Relaxed structures: Mn4P3

Hydrostatic pressure was applied to Mn4P3. The atoms and the lattice relaxed at each pressure.

Mn4P3 (C2/m), spin-polarized, relaxed in r2SCAN:
{"group": "C2/m", "cell": {"a": 12.773, "b": 3.315, "c": 8.93, "beta": 102.15}, "sites": [["Mn", "2a", 0, 0, 0], ["Mn", "2c", 0, 0, 0.5], ["Mn", "4i", 0.0684, 0.5, 0.7338], ["Mn", "4i", 0.1627, 0.5, 0.4421], ["Mn", "4i", 0.2189, 0, 0.176], ["P", "4i", 0.0631, 0, 0.2732], ["P", "4i", 0.1457, 0.5, 0.9886], ["P", "4i", 0.1786, 0, 0.6501]]}

Mn4P3 (C2/m), at 3 GPa, spin-polarized, relaxed in r2SCAN:
{"group": "C2/m", "cell": {"a": 12.787, "b": 3.201, "c": 8.631, "beta": 100.63}, "sites": [["Mn", "2a", 0, 0, 0], ["Mn", "2c", 0, 0, 0.5], ["Mn", "4i", 0.0685, 0.5, 0.7473], ["Mn", "4i", 0.164, 0.5, 0.4369], ["Mn", "4i", 0.2216, 0, 0.1901], ["P", "4i", 0.064, 0, 0.2674], ["P", "4i", 0.1558, 0.5, 0.9979], ["P", "4i", 0.1738, 0, 0.6479]]}

Mn4P3 (C2/m), at 3 GPa, spin-polarized, relaxed in PBEsol (doubtful: the cells may be in different spin or electronic states, so their differences needn't come from the stated change):
{"group": "C2/m", "cell": {"a": 12.301, "b": 2.996, "c": 8.571, "beta": 100.59}, "sites": [["Mn", "2a", 0, 0, 0], ["Mn", "2c", 0, 0, 0.5], ["Mn", "4i", 0.067, 0.5, 0.7394], ["Mn", "4i", 0.1544, 0.5, 0.4346], ["Mn", "4i", 0.2165, 0, 0.1822], ["P", "4i", 0.0632, 0, 0.2605], ["P", "4i", 0.1568, 0.5, 0.9898], ["P", "4i", 0.1806, 0, 0.6473]]}

Mn4P3 (C2/m), at 6 GPa, spin-polarized, relaxed in r2SCAN:
{"group": "C2/m", "cell": {"a": 12.723, "b": 3.166, "c": 8.574, "beta": 100.33}, "sites": [["Mn", "2a", 0, 0, 0], ["Mn", "2c", 0, 0, 0.5], ["Mn", "4i", 0.0681, 0.5, 0.7493], ["Mn", "4i", 0.1639, 0.5, 0.4373], ["Mn", "4i", 0.2222, 0, 0.1912], ["P", "4i", 0.0646, 0, 0.2665], ["P", "4i", 0.1569, 0.5, 0.9988], ["P", "4i", 0.1735, 0, 0.6488]]}

Mn4P3 (C2/m), at 6 GPa, spin-polarized, relaxed in PBEsol (doubtful: the cells may be in different spin or electronic states, so their differences needn't come from the stated change):
{"group": "C2/m", "cell": {"a": 12.262, "b": 2.978, "c": 8.541, "beta": 100.57}, "sites": [["Mn", "2a", 0, 0, 0], ["Mn", "2c", 0, 0, 0.5], ["Mn", "4i", 0.0669, 0.5, 0.739], ["Mn", "4i", 0.1543, 0.5, 0.4349], ["Mn", "4i", 0.2166, 0, 0.1823], ["P", "4i", 0.0633, 0, 0.2604], ["P", "4i", 0.1568, 0.5, 0.9896], ["P", "4i", 0.1807, 0, 0.6474]]}

Mn4P3 (C2/m), at 9 GPa, spin-polarized, relaxed in r2SCAN:
{"group": "C2/m", "cell": {"a": 12.657, "b": 3.13, "c": 8.506, "beta": 99.9}, "sites": [["Mn", "2a", 0, 0, 0], ["Mn", "2c", 0, 0, 0.5], ["Mn", "4i", 0.0671, 0.5, 0.7519], ["Mn", "4i", 0.164, 0.5, 0.4371], ["Mn", "4i", 0.2234, 0, 0.1924], ["P", "4i", 0.0657, 0, 0.2656], ["P", "4i", 0.1572, 0.5, 0.0003], ["P", "4i", 0.1727, 0, 0.6495]]}

Mn4P3 (C2/m), at 9 GPa, spin-polarized, relaxed in PBEsol (doubtful: the cells may be in different spin or electronic states, so their differences needn't come from the stated change):
{"group": "C2/m", "cell": {"a": 12.223, "b": 2.963, "c": 8.51, "beta": 100.54}, "sites": [["Mn", "2a", 0, 0, 0], ["Mn", "2c", 0, 0, 0.5], ["Mn", "4i", 0.0669, 0.5, 0.7385], ["Mn", "4i", 0.1542, 0.5, 0.4354], ["Mn", "4i", 0.2165, 0, 0.1824], ["P", "4i", 0.0633, 0, 0.2604], ["P", "4i", 0.1568, 0.5, 0.9894], ["P", "4i", 0.1809, 0, 0.6476]]}

Mn4P3 (C2/m), at 12 GPa, spin-polarized, relaxed in r2SCAN:
{"group": "C2/m", "cell": {"a": 12.605, "b": 3.1, "c": 8.443, "beta": 99.61}, "sites": [["Mn", "2a", 0, 0, 0], ["Mn", "2c", 0, 0, 0.5], ["Mn", "4i", 0.0663, 0.5, 0.755], ["Mn", "4i", 0.164, 0.5, 0.4373], ["Mn", "4i", 0.2239, 0, 0.194], ["P", "4i", 0.0664, 0, 0.2649], ["P", "4i", 0.1592, 0.5, 0.0014], ["P", "4i", 0.1718, 0, 0.6504]]}

Mn4P3 (C2/m), at 12 GPa, spin-polarized, relaxed in PBEsol (doubtful: the cells may be in different spin or electronic states, so their differences needn't come from the stated change):
{"group": "C2/m", "cell": {"a": 12.188, "b": 2.947, "c": 8.484, "beta": 100.52}, "sites": [["Mn", "2a", 0, 0, 0], ["Mn", "2c", 0, 0, 0.5], ["Mn", "4i", 0.067, 0.5, 0.7383], ["Mn", "4i", 0.1542, 0.5, 0.4356], ["Mn", "4i", 0.2165, 0, 0.1824], ["P", "4i", 0.0633, 0, 0.2603], ["P", "4i", 0.157, 0.5, 0.9892], ["P", "4i", 0.181, 0, 0.6477]]}
